Relaxed structures: GeBiTe3

In GeBiTe3, every Ge atom was replaced by Si, Sn or Pb. Each began in the structure of GeBiTe3, and the atoms and the lattice relaxed within its symmetry.

GeBiTe3 (P21/m), relaxed in rev-vdW-DF2 (VASP):
{"group": "P2_1/m", "cell": {"a": 7.202, "b": 4.255, "c": 10.309, "beta": 100.0}, "sites": [["Bi", "2e", 0.1401, 0.75, 0.1801], ["Ge", "2e", 0.3403, 0.75, 0.7757], ["Te", "2e", 0.0198, 0.25, 0.3693], ["Te", "2e", 0.2743, 0.25, 0.9875], ["Te", "2e", 0.4668, 0.25, 0.6312]]}

SiBiTe3 (P21/m), relaxed in rev-vdW-DF2 (VASP):
{"group": "P2_1/m", "cell": {"a": 7.304, "b": 4.039, "c": 10.656, "beta": 102.18}, "sites": [["Bi", "2e", 0.1434, 0.75, 0.1735], ["Si", "2e", 0.3188, 0.75, 0.7777], ["Te", "2e", 0.0264, 0.25, 0.3609], ["Te", "2e", 0.2741, 0.25, 0.9752], ["Te", "2e", 0.4476, 0.25, 0.6474]]}

SnBiTe3 (P21/m), relaxed in r2SCAN+rVV10 (VASP):
{"group": "P2_1/m", "cell": {"a": 7.525, "b": 4.329, "c": 10.61, "beta": 105.33}, "sites": [["Bi", "2e", 0.1507, 0.75, 0.1954], ["Sn", "2e", 0.3535, 0.75, 0.8032], ["Te", "2e", 0.0322, 0.25, 0.3598], ["Te", "2e", 0.2547, 0.25, 0.999], ["Te", "2e", 0.4471, 0.25, 0.6381]]}

SnBiTe3 (P21/m), relaxed in rev-vdW-DF2 (VASP):
{"group": "P2_1/m", "cell": {"a": 7.583, "b": 4.369, "c": 10.434, "beta": 106.18}, "sites": [["Bi", "2e", 0.1524, 0.75, 0.1975], ["Sn", "2e", 0.35, 0.75, 0.7957], ["Te", "2e", 0.0423, 0.25, 0.3702], ["Te", "2e", 0.2564, 0.25, 0.0003], ["Te", "2e", 0.4443, 0.25, 0.626]]}

PbBiTe3 (P21/m), relaxed in rev-vdW-DF2 (VASP):
{"group": "P2_1/m", "cell": {"a": 7.765, "b": 4.463, "c": 10.517, "beta": 108.82}, "sites": [["Bi", "2e", 0.1583, 0.75, 0.1995], ["Pb", "2e", 0.3402, 0.75, 0.7933], ["Te", "2e", 0.0741, 0.25, 0.378], ["Te", "2e", 0.2502, 0.25, 0.0077], ["Te", "2e", 0.4369, 0.25, 0.6201]]}

PbBiTe3 (P21/m), held on the lattice of GeBiTe3, relaxed in r2SCAN+rVV10 (VASP):
{"group": "P2_1/m", "cell": {"a": 7.213, "b": 4.201, "c": 10.426, "beta": 99.19}, "sites": [["Bi", "2e", 0.1448, 0.75, 0.2045], ["Pb", "2e", 0.3608, 0.75, 0.8009], ["Te", "2e", 0.0185, 0.25, 0.3783], ["Te", "2e", 0.2437, 0.25, 0.9976], ["Te", "2e", 0.482, 0.25, 0.62]]}

PbBiTe3 (P21/m), held on the lattice of GeBiTe3, relaxed in rev-vdW-DF2 (VASP):
{"group": "P2_1/m", "cell": {"a": 7.202, "b": 4.254, "c": 10.31, "beta": 99.94}, "sites": [["Bi", "2e", 0.1508, 0.75, 0.2072], ["Pb", "2e", 0.3579, 0.75, 0.8011], ["Te", "2e", 0.0267, 0.25, 0.3826], ["Te", "2e", 0.2417, 0.25, 0.9973], ["Te", "2e", 0.4704, 0.25, 0.6146]]}
